Relaxed structures from a DFT study of Li on Ca's site in CaF2 (Fm-3m)

They can include metastable forms and reference structures, such as a clean host or a free molecule. Learned potentials proposed many of the starting structures, and made any amorphous part.

A periodic cell (Ca38F78Li, charge -1), relaxed in r2SCAN:
117
Lattice="-8.1575 5.4383 8.1575 -8.1575 -8.1575 5.4383 8.1575 5.4383 8.1575" pbc="T T T"
F -1.359 -1.352 1.336
Ca -2.679 0.005 2.684
F -4.082 -4.084 4.079
F -4.075 -1.355 4.077
F -1.359 -1.36 4.08
F -4.07 1.361 4.07
F -1.358 1.354 4.104
F 1.358 1.352 4.114
Ca -5.474 -5.477 5.444
Ca -2.725 -2.721 5.43
Ca -5.432 0.011 5.436
Ca 0.001 -0.002 5.443
Ca -2.72 2.719 5.438
Ca 2.721 2.712 5.437
F -4.08 -4.079 6.799
F -6.801 -4.047 6.797
F -4.078 -1.357 6.796
F -1.365 -1.36 6.799
F -6.797 -1.35 6.799
F -6.798 1.352 6.794
F -4.083 1.364 6.8
F -1.359 1.36 6.812
F 1.361 1.358 6.819
F -6.803 4.07 6.788
F -4.065 4.079 6.798
F -1.35 4.072 6.803
F 1.359 4.074 6.802
F 4.065 4.078 6.801
F -6.735 -6.738 6.864
Li 7.873 5.31 8.002
Ca -8.153 -5.48 8.12
Ca -5.436 -2.726 8.155
Ca -8.157 0.001 8.157
Ca -2.725 0.005 8.165
Ca 0.003 2.709 8.173
Ca -5.477 2.763 8.161
Ca -2.712 5.438 8.158
Ca 2.721 5.439 8.159
F -9.515 -4.086 9.514
F -6.796 -4.089 9.517
F -4.074 -4.076 9.523
F -9.518 -1.367 9.518
F -6.796 -1.373 9.516
F -4.079 -1.36 9.519
F -1.363 -1.359 9.512
F -6.804 1.33 9.512
F -9.518 1.352 9.514
F -4.084 1.367 9.515
F -1.359 1.354 9.53
F 1.362 1.355 9.531
F -4.046 4.081 9.515
F -1.342 4.08 9.522
F 1.36 4.081 9.523
F 4.072 4.08 9.517
F -6.745 4.027 9.569
Ca -8.153 2.761 10.835
Ca -5.472 5.439 10.838
Ca -8.156 -2.733 10.868
Ca -2.697 -2.718 10.903
Ca -10.879 0 10.879
Ca -5.436 0.005 10.873
Ca 0.006 -0.039 10.922
Ca -2.722 2.718 10.879
Ca 2.723 2.718 10.885
Ca 0.003 5.45 10.884
F -12.208 -1.365 12.241
F -9.5 -1.362 12.231
F -6.799 -1.363 12.233
F -4.087 -1.361 12.233
F -1.358 -1.386 12.247
F -9.517 1.365 12.229
F -6.796 1.365 12.225
F -4.074 1.351 12.24
F -1.358 1.364 12.238
F 1.354 1.391 12.244
F -4.078 4.078 12.235
F -1.36 4.087 12.238
F 1.362 4.097 12.236
F -4.081 6.799 12.234
F -1.356 6.807 12.239
F 1.36 6.81 12.24
F -6.803 4.079 12.264
Ca -8.156 0.01 13.583
Ca -2.681 -0.036 13.6
Ca -5.433 2.719 13.587
Ca 0 2.724 13.599
Ca -2.726 5.445 13.592
Ca 0.005 8.194 13.627
F -9.516 1.362 14.946
F -6.798 1.361 14.946
F -12.198 -1.362 14.951
F -9.502 -1.354 14.955
F -6.801 -1.354 14.951
F -4.1 -1.362 14.952
F -1.39 -1.331 14.982
F -4.073 1.357 14.953
F -1.36 1.38 14.956
F -6.794 4.077 14.958
F -4.079 4.077 14.959
F -1.362 4.087 14.955
F -4.076 6.798 14.958
F -1.361 6.795 14.956
F -1.369 9.519 14.951
Ca -10.88 0.001 16.314
Ca -5.433 0.005 16.316
Ca -8.159 2.722 16.315
Ca -2.723 2.712 16.32
Ca -5.436 5.436 16.327
Ca -2.693 8.184 16.316
F -9.519 1.363 17.666
F -6.8 1.363 17.656
F -4.086 1.361 17.683
F -6.805 4.076 17.654
F -4.081 4.078 17.678
F -4.074 6.804 17.676
Ca -5.478 2.723 19.077
F -6.75 4.13 20.349

A periodic cell (Ca19F40Li, charge -1), relaxed in r2SCAN:
60
Lattice="-2.7192 5.4383 8.1575 8.1575 5.4383 2.7192 -8.1575 5.4383 -2.7192" pbc="T T T"
F -6.742 6.865 -1.293
Ca -2.718 2.679 -0.018
Ca -5.482 5.432 -0.044
Ca -2.738 8.162 -0.017
F -4.102 4.058 1.339
F -1.386 4.093 1.33
F 1.322 4.1 1.34
F -4.11 6.794 1.34
F -1.391 6.802 1.328
F 1.32 6.783 1.346
F -4.111 9.508 1.349
F -1.378 9.534 1.303
F 4.038 4.074 1.357
F -6.824 6.785 1.387
F 4.034 6.795 1.355
F 1.387 9.465 1.406
Ca -0.021 2.681 2.678
Ca -2.751 5.432 2.687
Ca 2.675 5.433 2.708
Ca -5.466 8.151 2.711
Ca -0.028 8.19 2.677
Ca -2.711 10.87 2.687
F -1.393 4.07 4.038
F -1.399 6.786 4.022
F -9.55 9.507 4.049
F 1.328 4.069 4.066
F -4.112 6.784 4.06
F 1.313 6.8 4.064
F 4.027 6.78 4.066
F 6.73 6.828 4.106
F -6.813 9.515 4.061
F -4.091 9.503 4.063
F -1.381 9.506 4.07
F 1.333 9.517 4.097
F -4.078 12.236 4.057
F -1.372 12.224 4.093
Ca -0.061 5.433 5.445
Ca -2.738 8.111 5.449
Ca 2.691 8.149 5.426
Ca -5.438 10.865 5.418
Ca -0.022 10.869 5.445
Ca -2.729 13.613 5.441
F -1.31 6.863 6.712
F -4.098 6.751 6.798
F 1.375 6.779 6.784
F -6.784 9.514 6.778
F -4.087 9.497 6.781
F -1.387 9.535 6.791
F 1.336 9.505 6.803
F 4.05 9.516 6.782
F -6.776 12.222 6.774
F -4.085 12.227 6.775
F -1.378 12.235 6.797
F 1.333 12.236 6.807
Ca -2.744 10.877 8.139
Ca -0.047 8.115 8.151
Ca 2.694 10.876 8.167
Ca -0.054 13.636 8.15
F 4.04 9.505 9.501
Li 5.031 10.647 10.705

A periodic cell (Ca19F40Li, charge -1), relaxed in r2SCAN:
60
Lattice="-2.7192 5.4383 8.1575 8.1575 5.4383 2.7192 -8.1575 5.4383 -2.7192" pbc="T T T"
F -6.725 6.856 -1.287
Ca -2.686 2.677 0.001
Ca -5.462 5.436 -0.038
Ca 0.002 5.443 0.001
Ca -2.711 8.176 -0.013
Li 0.002 10.302 0.011
F -4.086 4.061 1.349
F -4.084 6.794 1.332
F -1.37 6.805 1.342
F -1.341 9.507 1.338
F 1.336 9.509 1.343
F -1.358 4.1 1.352
F 1.35 4.097 1.358
F 4.068 4.069 1.366
F -6.797 6.779 1.397
F 1.342 6.804 1.37
F 4.036 6.783 1.374
F -4.078 9.511 1.362
Ca 0 2.676 2.689
Ca -2.731 5.423 2.693
Ca 2.696 5.425 2.728
Ca -5.436 8.145 2.719
Ca -0.011 8.174 2.709
Ca -2.679 10.874 2.696
F -4.081 6.775 4.041
F -1.377 6.782 4.034
F -1.365 4.067 4.068
F 1.351 4.062 4.086
F 1.331 6.796 4.084
F 4.042 6.78 4.082
F -9.533 9.507 4.1
F -6.797 9.507 4.077
F -4.067 9.499 4.072
F -1.353 9.507 4.09
F 1.361 9.509 4.08
F -4.05 12.233 4.072
F -1.343 12.221 4.125
F 6.725 6.856 4.156
Ca 2.717 8.147 5.441
Ca -5.415 10.865 5.428
Ca -0.039 5.434 5.462
Ca -2.721 8.114 5.469
Ca 0.011 10.865 5.466
Ca -2.707 13.614 5.45
F -4.155 6.857 6.725
F -1.287 6.857 6.72
F 1.396 6.777 6.796
F -6.789 9.506 6.794
F -4.07 9.538 6.8
F -1.361 9.535 6.807
F 1.366 9.499 6.808
F 4.077 9.507 6.798
F -6.755 12.219 6.784
F -4.059 12.242 6.79
F -1.35 12.242 6.817
F 1.368 12.236 6.827
Ca -0.029 8.113 8.159
Ca 2.744 10.871 8.196
Ca -0.011 13.613 8.169
F 4.1 9.506 9.533

A periodic cell (Ca19F40Li, charge +1), relaxed in HSE06:
60
Lattice="-2.7192 5.4383 8.1575 8.1575 5.4383 2.7192 -8.1575 5.4383 -2.7192" pbc="T T T"
F -4.346 6.825 -1.351
F -4.061 4.074 -1.336
Ca -2.632 2.683 -0.002
Ca -0.013 5.452 0.042
Ca -5.366 5.298 0.08
Ca -2.727 8.173 0.071
Li -0.267 10.172 0.235
F -6.813 6.764 1.088
F 1.396 3.9 1.367
F -4.032 4.047 1.418
F -1.346 4.086 1.362
F -4.071 6.764 1.351
F 1.37 6.784 1.391
F -4.089 9.53 1.357
F 1.294 9.624 1.388
F -1.336 6.771 1.506
F -1.404 9.424 1.451
Ca 2.769 5.463 2.731
Ca -5.419 8.163 2.678
Ca -2.677 10.926 2.706
Ca -0.111 2.768 2.77
Ca -2.72 5.442 2.762
Ca 0.014 8.162 2.8
F -4.044 6.865 4.014
F -4.111 9.607 4.034
F 1.375 4.038 4.054
F -1.35 4.135 4.077
F 1.422 6.759 4.098
F 4.144 6.812 4.085
F 6.952 6.766 4.117
F -9.426 9.489 4.052
F -6.742 9.54 4.09
F 1.384 9.483 4.133
F -1.356 9.589 4.093
F -4.124 12.278 4.134
F -1.388 12.301 4.142
F -1.316 6.861 4.422
Ca 0.118 5.316 5.396
Ca -2.848 8.344 5.355
Ca 0.009 10.918 5.418
Ca 2.764 8.161 5.469
Ca -5.481 10.924 5.46
Ca -2.734 13.645 5.53
F -4.082 6.981 6.686
F 1.356 12.293 6.707
F -1.504 6.681 6.794
F 1.228 6.856 6.807
F -1.323 9.415 6.803
F -4.073 9.641 6.793
F 1.45 9.63 6.799
F -1.387 12.182 6.841
F 4.114 9.554 6.869
F -4.173 12.284 6.876
Ca 0.217 8.406 8.148
F -1.667 6.528 8.157
Ca 2.837 10.97 8.207
Ca -0.005 13.62 8.162
F 1.458 9.582 9.54
F 1.364 12.251 9.503
F 4.141 9.563 9.65

A periodic cell (Ca19F40Li, net moment 1 μB), relaxed in HSE06:
60
Lattice="-2.7192 5.4383 8.1575 8.1575 5.4383 2.7192 -8.1575 5.4383 -2.7192" pbc="T T T"
F -4.205 6.816 -1.341
Ca -2.656 2.671 0.001
Ca -5.369 5.33 0.018
Ca 0.002 5.448 0.014
Ca -2.704 8.192 0.032
Li -0.13 10.413 0.054
F 1.171 1.149 0.564
F -6.795 6.788 1.08
F 1.376 3.948 1.385
F -4.047 4.055 1.38
F -1.354 4.131 1.365
F 4.106 4.11 1.372
F 1.349 6.747 1.383
F -4.079 6.778 1.361
F -1.357 6.818 1.415
F -4.079 9.521 1.363
F -1.336 9.521 1.368
F 1.394 9.484 1.432
Ca -0.1 2.769 2.741
Ca 2.717 5.441 2.734
Ca -2.717 5.468 2.742
Ca -5.432 8.171 2.684
Ca 0.006 8.177 2.744
Ca -2.68 10.898 2.712
F -4.078 6.834 4.045
F -1.372 4.108 4.089
F 1.335 4.073 4.097
F 1.363 6.791 4.101
F 4.073 6.787 4.074
F -9.501 9.517 4.092
F -6.777 9.529 4.088
F -4.085 9.538 4.073
F -1.353 9.542 4.089
F 1.384 9.519 4.13
F -4.066 12.257 4.102
F -1.35 12.276 4.149
F -1.36 6.816 4.199
F 6.775 6.864 4.178
Ca -2.769 8.208 5.442
Ca -5.436 10.897 5.443
Ca 0 10.899 5.427
Ca 0.013 5.403 5.47
Ca 2.75 8.151 5.455
Ca -2.73 13.637 5.505
F -4.108 6.883 6.731
F 1.359 12.267 6.702
F 1.364 6.826 6.813
F -6.748 9.51 6.8
F -1.328 9.534 6.805
F 4.093 9.543 6.82
F -4.058 9.573 6.803
F 1.401 9.563 6.805
F -1.373 12.236 6.835
F -4.126 12.255 6.837
F -1.325 6.854 6.866
Ca 0.104 8.27 8.137
Ca 2.775 10.923 8.196
Ca -0.021 13.621 8.164
F 1.335 12.242 9.5
F 4.09 9.534 9.562

A periodic cell (Ca19F40Li, charge -1), relaxed in HSE06:
60
Lattice="-2.7192 5.4383 8.1575 8.1575 5.4383 2.7192 -8.1575 5.4383 -2.7192" pbc="T T T"
F -6.733 6.867 -1.28
Ca -2.717 2.703 -0.007
Ca -5.475 5.439 -0.037
Ca -2.716 8.176 -0.007
F -1.376 4.075 1.337
F -1.376 6.801 1.337
F -1.387 9.537 1.343
F -4.091 4.073 1.355
F 1.334 4.099 1.356
F 4.049 4.078 1.373
F -6.809 6.791 1.402
F -4.091 6.805 1.355
F 1.335 6.777 1.356
F 4.05 6.8 1.373
F 1.427 9.447 1.441
F -4.1 9.523 1.365
Ca -0.002 2.681 2.685
Ca -2.731 5.439 2.7
Ca 2.687 5.439 2.721
Li 7.552 5.45 2.718
Ca -5.45 8.158 2.725
Ca -0.002 8.197 2.684
Ca -2.703 10.876 2.716
F -1.38 4.081 4.026
F -1.379 6.797 4.027
F -9.445 9.449 3.995
F 1.342 4.07 4.077
F -4.093 6.79 4.081
F 1.343 6.807 4.077
F 4.059 6.794 4.084
F 6.772 6.778 4.06
F -6.762 9.527 4.08
F -4.06 9.508 4.077
F -1.358 9.517 4.087
F 1.348 9.525 4.122
F -4.061 12.246 4.077
F -1.358 12.237 4.086
Ca 2.707 8.158 5.444
Ca -5.417 10.877 5.432
Ca -0.042 5.439 5.457
Ca -2.707 8.113 5.469
Ca -0.007 10.877 5.462
Ca -2.708 13.641 5.469
F -1.291 6.864 6.717
F -4.104 6.776 6.817
F 1.394 6.789 6.799
F -6.76 9.523 6.789
F -4.068 9.509 6.791
F -1.369 9.535 6.806
F 1.351 9.511 6.821
F 4.064 9.525 6.799
F -6.761 12.231 6.79
F -4.069 12.244 6.792
F -1.369 12.218 6.806
F 1.352 12.243 6.821
Ca -0.043 8.11 8.161
Ca -2.724 10.877 8.153
Ca 2.71 10.877 8.183
Ca -0.043 13.644 8.161
F 4.052 9.538 9.534

A periodic cell (Ca19F40Li, charge +2, net moment 1 μB), relaxed in HSE06:
60
Lattice="-2.7192 5.4383 8.1575 8.1575 5.4383 2.7192 -8.1575 5.4383 -2.7192" pbc="T T T"
F -4.114 4.132 -1.335
F -4.337 6.868 -1.293
Ca -2.806 2.849 0.021
Ca -0.019 5.445 0.031
Ca -5.397 5.352 0.103
Ca -2.729 8.159 0.076
Li -0.092 9.966 0.059
F -1.132 1.342 1.055
F -6.83 6.8 1.094
F 1.394 6.784 1.347
F 1.374 3.927 1.36
F -4.081 4.101 1.439
F -1.386 4.081 1.391
F 4.132 4.161 1.401
F -4.099 9.526 1.365
F -1.364 9.464 1.391
F 1.316 9.613 1.383
F -4.077 6.786 1.473
F -1.335 6.771 1.52
Ca 2.767 5.485 2.732
Ca -5.437 8.161 2.725
Ca -2.736 10.86 2.677
Ca -0.06 2.85 2.783
Ca -2.728 5.472 2.83
Ca 0.03 8.174 2.765
F -1.408 12.293 3.92
F -4.11 9.597 4.036
F -1.344 4.129 4.109
F 1.389 4.059 4.062
F 1.409 6.776 4.09
F 4.171 6.834 4.086
F -9.502 9.482 4.099
F -6.764 9.528 4.098
F 1.362 9.501 4.131
F -1.363 9.584 4.065
F -4.143 12.252 4.123
F -4.071 6.872 4.296
F -1.341 6.857 4.436
Ca 0.122 5.323 5.407
Ca -2.777 8.406 5.353
Ca 0.004 10.937 5.381
Ca 2.737 8.159 5.471
Ca -5.504 10.922 5.463
Ca -2.755 13.604 5.471
F -1.49 6.666 6.701
F 1.345 12.263 6.706
F 1.22 6.851 6.833
F -1.325 9.427 6.802
F -4.112 9.517 6.791
F 4.094 9.547 6.841
F 1.429 9.616 6.8
F -1.41 12.179 6.752
F -4.184 12.202 6.886
F -3.964 6.779 7.295
F -1.474 6.467 8.078
Ca 0.002 13.604 8.141
Ca 0.198 8.404 8.169
Ca 2.779 10.874 8.217
F 1.449 12.295 9.485
F 4.09 9.469 9.568

A periodic cell (Ca19F40Li, charge +2, net moment 3 μB), relaxed in DD-RSH-CAM:
60
Lattice="-2.7192 5.4383 8.1575 8.1575 5.4383 2.7192 -8.1575 5.4383 -2.7192" pbc="T T T"
F -4.059 4.132 -1.315
F -4.314 6.852 -1.314
Ca -0.006 5.449 0.037
Ca -2.713 8.179 0.049
Ca -2.788 2.847 0.08
Ca -5.373 5.362 0.107
F 1.127 0.938 0.546
F -6.822 6.812 1.118
F -4.051 9.528 1.34
F -1.286 9.511 1.295
F 1.343 3.885 1.35
F -4.081 4.095 1.435
F -1.39 4.182 1.395
F 1.447 6.738 1.354
F 1.433 9.517 1.382
F -4.065 6.791 1.455
F -1.323 6.835 1.501
Ca -2.689 10.936 2.62
Ca 2.765 5.452 2.738
Ca -5.418 8.174 2.703
Ca 0.085 8.213 2.696
Ca -0.098 2.848 2.804
Ca -2.732 5.475 2.793
F -1.337 9.612 3.983
F -4.111 9.658 3.993
F 1.39 4.066 4.08
F -1.361 4.155 4.128
F 1.357 6.771 4.085
F 4.075 6.836 4.061
F 6.809 6.971 4.108
F -9.511 9.468 4.138
F -6.759 9.495 4.105
F 1.373 9.519 4.109
F -4.156 12.287 4.115
F -1.399 12.302 4.075
F -4.072 6.904 4.286
F -1.352 6.883 4.324
Ca -2.762 8.497 5.266
Ca 0.11 5.31 5.448
Ca 0.004 10.933 5.382
Ca 2.702 8.142 5.453
Ca -5.497 10.926 5.456
Ca -2.759 13.603 5.47
F -1.714 6.634 6.196
F 1.373 12.233 6.694
F 1.183 6.802 6.836
F -4.097 9.445 6.784
F -1.343 9.448 6.762
F 1.385 9.551 6.774
F 4.08 9.557 6.796
F -1.388 12.188 6.799
F -4.162 12.197 6.875
F -3.747 6.643 7.677
Ca 0.134 8.343 8.14
Ca 2.705 10.826 8.1
Li -2.764 15.367 8.119
Ca 0.039 13.583 8.155
F 4.077 9.509 9.505
F 1.373 9.579 9.508
F 1.58 12.291 9.477

A periodic cell (Ca19F40Li, charge +1), relaxed in DD-RSH-CAM:
60
Lattice="-2.7192 5.4383 8.1575 8.1575 5.4383 2.7192 -8.1575 5.4383 -2.7192" pbc="T T T"
F -4.06 4.082 -1.337
F -4.342 6.83 -1.349
Ca -2.636 2.697 0.008
Ca -0.02 5.456 0.037
Ca -5.36 5.3 0.086
Ca -2.725 8.17 0.074
Li -0.197 10.016 0.215
F -6.817 6.765 1.087
F 1.402 3.899 1.369
F -4.034 4.056 1.42
F -1.342 4.117 1.371
F -4.073 6.77 1.354
F 1.367 6.769 1.4
F -1.388 9.431 1.449
F -4.084 9.53 1.357
F 1.303 9.579 1.376
F -1.34 6.788 1.475
Ca 2.775 5.468 2.738
Ca -5.419 8.17 2.678
Ca -2.68 10.938 2.702
Ca -0.116 2.785 2.784
Ca -2.717 5.459 2.764
Ca 0.007 8.15 2.807
F -4.048 6.872 4.013
F -9.41 9.466 4.043
F -4.107 9.607 4.032
F 1.37 4.048 4.059
F -1.35 4.141 4.083
F 1.413 6.76 4.108
F 4.12 6.815 4.081
F -6.74 9.549 4.084
F 1.385 9.482 4.127
F -1.357 9.592 4.094
F -4.13 12.281 4.125
F 6.871 6.847 4.166
F -1.381 12.305 4.158
F -1.322 6.855 4.35
Ca -2.84 8.34 5.344
Ca 0.112 5.328 5.397
Ca 0.013 10.916 5.414
Ca 2.764 8.167 5.467
Ca -5.476 10.922 5.454
Ca -2.732 13.631 5.518
F -4.096 7.01 6.668
F 1.359 12.299 6.704
F 1.215 6.865 6.814
F -1.309 9.395 6.801
F -4.063 9.647 6.785
F 1.454 9.634 6.803
F -1.384 12.173 6.849
F -1.514 6.675 6.854
F 4.118 9.558 6.872
F -4.179 12.285 6.86
F -1.737 6.497 8.159
Ca 0.23 8.416 8.159
Ca 2.846 10.975 8.206
Ca 0.013 13.606 8.161
F 1.471 9.587 9.541
F 1.365 12.251 9.505
F 4.162 9.536 9.656

A periodic cell (Ca19F40Li, charge -1), relaxed in DD-RSH-CAM:
60
Lattice="-2.7192 5.4383 8.1575 8.1575 5.4383 2.7192 -8.1575 5.4383 -2.7192" pbc="T T T"
F -6.703 6.897 -1.249
Ca -2.724 2.708 -0.007
Ca -5.469 5.439 -0.028
Ca -2.723 8.171 -0.007
F -1.377 4.076 1.333
F -1.377 6.801 1.333
F -4.09 4.072 1.36
F 1.332 4.105 1.355
F 4.049 4.08 1.376
F -6.81 6.791 1.409
F -4.09 6.806 1.361
F 1.332 6.772 1.355
F 4.05 6.797 1.376
F -4.104 9.522 1.364
F -1.407 9.528 1.351
F 1.457 9.416 1.472
Ca -0.002 2.687 2.689
Ca -2.729 5.439 2.699
Ca 2.684 5.439 2.719
Li 7.501 5.45 2.718
Ca -5.451 8.158 2.726
Ca -0.002 8.191 2.689
Ca -2.712 10.876 2.719
F -1.383 4.083 4.022
F -1.383 6.795 4.022
F -9.415 9.418 3.964
F 1.347 4.07 4.077
F -4.092 6.79 4.081
F 1.347 6.807 4.076
F 4.054 6.794 4.084
F 6.752 6.787 4.068
F -6.755 9.527 4.082
F -4.063 9.509 4.077
F -1.356 9.52 4.083
F 1.347 9.525 4.129
F -4.063 12.245 4.077
F -1.356 12.234 4.081
Ca 2.706 8.158 5.445
Ca -5.414 10.877 5.433
Ca -0.033 5.439 5.451
Ca -2.706 8.12 5.464
Ca -0.009 10.877 5.464
Ca -2.707 13.635 5.464
F -1.261 6.895 6.686
F -4.124 6.785 6.809
F 1.401 6.789 6.801
F -6.756 9.525 6.788
F -4.067 9.51 6.792
F -1.37 9.54 6.806
F 1.353 9.513 6.819
F 4.065 9.526 6.799
F -6.757 12.229 6.788
F -4.067 12.243 6.792
F -1.37 12.213 6.806
F 1.353 12.241 6.819
Ca -0.037 8.118 8.161
Ca -2.723 10.877 8.152
Ca 2.703 10.877 8.178
Ca -0.036 13.635 8.161
F 4.032 9.529 9.525

A periodic cell (Ca19F40Li, charge +2, net moment 3 μB), relaxed in HSE06:
60
Lattice="-2.7192 5.4383 8.1575 8.1575 5.4383 2.7192 -8.1575 5.4383 -2.7192" pbc="T T T"
F -6.853 6.201 -1.779
F -4.143 4.107 -1.344
F -4.156 6.872 -1.301
Ca -2.816 2.824 0.03
Ca -0.004 5.46 0.045
Ca -2.688 8.206 0.036
Ca -5.349 5.47 0.083
F -6.799 6.831 1.191
F 1.422 6.903 1.348
F -4.066 9.532 1.335
F -1.296 9.528 1.326
F 1.366 9.759 1.308
F 1.35 3.956 1.362
F -4.096 4.102 1.405
F -1.392 4.111 1.387
F -4.039 6.806 1.46
F -1.325 6.797 1.559
Ca 2.747 5.463 2.708
Ca -5.408 8.157 2.711
Ca 0.029 8.227 2.716
Ca -2.74 10.876 2.672
Ca -0.046 2.813 2.773
Ca -2.762 5.413 2.78
F 6.831 6.868 4.004
F 1.373 9.528 4.036
F -4.111 9.598 4.032
F -1.388 12.266 3.981
F -1.35 4.123 4.107
F 1.402 4.061 4.068
F 1.322 6.772 4.07
F 4.082 6.821 4.064
F -9.51 9.475 4.122
F -6.738 9.473 4.102
F -1.378 9.534 4.051
F -4.131 12.252 4.108
F -4.061 6.847 4.305
F -1.355 6.844 4.305
Ca 2.693 8.128 5.437
Ca -2.819 8.419 5.404
Ca -0.007 10.899 5.375
Ca 0.115 5.28 5.47
Ca -5.488 10.936 5.47
Ca -2.745 13.604 5.47
F -1.515 6.732 6.228
F 1.378 12.202 6.694
F 1.247 6.777 6.829
F -4.155 9.518 6.81
F -1.381 9.475 6.818
F 1.335 9.503 6.758
F 4.059 9.509 6.786
F -1.362 12.185 6.764
F -4.104 12.234 6.887
F -3.763 6.738 7.556
Li -2.846 15.756 8.026
Ca 0.064 8.23 8.139
Ca 2.692 10.803 8.114
Ca 0.059 13.558 8.076
F 1.335 9.548 9.491
F 4.058 9.545 9.488
F 1.52 12.267 9.46

A periodic cell (Ca19F40Li, charge +1), relaxed in HSE06:
60
Lattice="-2.7192 5.4383 8.1575 8.1575 5.4383 2.7192 -8.1575 5.4383 -2.7192" pbc="T T T"
F -4.344 6.825 -1.359
F -4.052 4.073 -1.339
Ca -2.627 2.685 0.005
Ca -0.012 5.456 0.039
Ca -5.359 5.304 0.074
Ca -2.722 8.18 0.07
Li -0.161 10.052 0.162
F -6.811 6.767 1.078
F 1.397 3.898 1.367
F -4.03 4.048 1.415
F -1.343 4.115 1.37
F -4.068 6.767 1.351
F 1.368 6.779 1.395
F -1.363 9.447 1.418
F -4.078 9.529 1.357
F 1.318 9.6 1.381
F -1.341 6.792 1.503
Ca 2.766 5.46 2.731
Ca -5.421 8.166 2.671
Ca -2.669 10.927 2.693
Ca -0.108 2.783 2.776
Ca -2.719 5.448 2.767
Ca 0.015 8.162 2.799
F -4.049 6.869 4.012
F -4.112 9.605 4.03
F 1.372 4.049 4.062
F -1.354 4.132 4.093
F 1.406 6.762 4.101
F 4.127 6.808 4.079
F 6.909 6.826 4.148
F -9.456 9.505 4.086
F -6.755 9.534 4.092
F 1.385 9.487 4.129
F -1.356 9.578 4.084
F -4.12 12.277 4.126
F -1.38 12.298 4.15
F -1.324 6.854 4.426
Ca 0.104 5.325 5.409
Ca -2.847 8.337 5.356
Ca 0.008 10.915 5.417
Ca 2.764 8.158 5.465
Ca -5.479 10.92 5.452
Ca -2.738 13.634 5.514
F -4.079 6.982 6.685
F 1.362 12.29 6.702
F 1.226 6.854 6.809
F -1.322 9.422 6.799
F -4.07 9.642 6.792
F 1.448 9.623 6.795
F -1.385 12.191 6.842
F -1.508 6.708 6.868
F 4.111 9.552 6.859
F -4.177 12.281 6.868
Ca 0.213 8.405 8.149
F -1.758 6.529 8.224
Ca 2.84 10.965 8.21
Ca 0.008 13.607 8.163
F 1.457 9.577 9.538
F 1.364 12.251 9.502
F 4.143 9.545 9.626

A periodic cell (Ca19F40Li, net moment 1 μB), relaxed in HSE06:
60
Lattice="-2.7192 5.4383 8.1575 8.1575 5.4383 2.7192 -8.1575 5.4383 -2.7192" pbc="T T T"
F -4.22 6.812 -1.34
Ca -2.659 2.675 0.006
Ca -5.365 5.328 0.027
Ca -0.002 5.453 0.016
Ca -2.7 8.2 0.03
Li -0.058 10.295 -0.016
F 1.138 1.128 0.534
F -6.788 6.799 1.082
F -1.304 9.537 1.347
F 1.376 3.935 1.388
F -4.044 4.056 1.385
F 4.11 4.106 1.37
F -1.353 4.157 1.373
F 1.347 6.736 1.385
F -4.075 6.779 1.361
F -1.36 6.835 1.41
F -4.069 9.518 1.365
F 1.419 9.469 1.44
Ca 2.714 5.439 2.733
Ca -2.718 5.474 2.746
Ca -5.431 8.168 2.688
Ca 0.011 8.182 2.739
Ca -2.673 10.9 2.702
Ca -0.106 2.781 2.752
F -4.079 6.831 4.041
F -1.374 4.108 4.11
F 1.338 4.08 4.103
F 1.353 6.794 4.107
F 4.057 6.782 4.071
F -9.527 9.53 4.129
F -6.792 9.521 4.089
F -4.091 9.543 4.073
F -1.357 9.537 4.084
F 1.383 9.521 4.138
F -4.061 12.254 4.1
F -1.357 6.816 4.179
F 6.739 6.916 4.214
F -1.345 12.273 4.164
Ca -2.775 8.206 5.442
Ca -5.438 10.891 5.445
Ca 0.003 10.895 5.426
Ca 0.008 5.412 5.482
Ca 2.752 8.148 5.453
Ca -2.734 13.632 5.499
F -4.127 6.904 6.72
F 1.355 12.26 6.706
F 1.373 6.821 6.817
F -1.32 6.87 6.828
F -6.74 9.511 6.806
F -1.33 9.55 6.804
F 4.092 9.54 6.822
F -4.056 9.584 6.809
F 1.398 9.554 6.805
F -1.373 12.248 6.839
F -4.132 12.263 6.831
Ca 0.091 8.255 8.133
Ca 2.777 10.922 8.197
Ca -0.009 13.616 8.174
F 1.332 12.238 9.501
F 4.106 9.539 9.563

A periodic cell (Ca19F40Li, charge -1), relaxed in HSE06:
60
Lattice="-2.7192 5.4383 8.1575 8.1575 5.4383 2.7192 -8.1575 5.4383 -2.7192" pbc="T T T"
F -6.773 6.776 -1.377
Ca -2.678 2.666 -0.003
Ca -5.429 5.439 -0.023
Ca 0.003 5.44 0.006
Ca -2.676 8.211 -0.005
F -4.068 4.07 1.335
F -4.07 6.808 1.334
F 1.386 9.541 1.343
F -1.351 4.092 1.352
F 1.347 4.067 1.367
F 4.042 4.086 1.366
F -6.785 6.795 1.356
F -1.353 6.787 1.354
F 1.347 6.806 1.366
F 4.042 6.791 1.365
F -4.111 9.528 1.359
F -1.427 9.455 1.44
Ca -0.012 2.67 2.688
Ca -2.714 5.439 2.695
Ca 2.695 5.44 2.725
Ca -5.425 8.157 2.714
Ca -0.01 8.208 2.686
Ca -2.675 10.878 2.7
F -4.069 6.791 4.037
F -1.358 4.076 4.069
F 1.341 4.071 4.082
F -1.361 6.802 4.068
F 1.337 6.812 4.081
F 4.043 6.789 4.082
F -9.49 9.538 4.095
F -6.779 9.52 4.075
F -4.059 9.508 4.081
F -1.339 9.521 4.13
F 1.374 9.527 4.076
F -4.061 12.249 4.081
F -1.341 12.236 4.132
F 6.729 6.862 4.161
Ca -0.02 5.44 5.443
Ca 2.727 8.162 5.435
Li -10.268 10.878 5.448
Ca -5.406 10.879 5.437
Ca -2.717 8.114 5.473
Ca 0.017 10.879 5.46
Ca -2.718 13.639 5.476
F -4.147 6.866 6.717
F -1.334 6.779 6.816
F 1.379 6.792 6.792
F -6.768 9.513 6.788
F -4.056 9.534 6.802
F -1.346 9.512 6.817
F 1.372 9.51 6.805
F 4.093 9.523 6.756
F -6.771 12.241 6.788
F -4.057 12.22 6.803
F -1.347 12.24 6.818
F 1.371 12.245 6.804
Ca -0.003 8.141 8.162
Ca 2.757 10.877 8.192
Ca -0.007 13.613 8.164
F 4.011 9.451 9.436
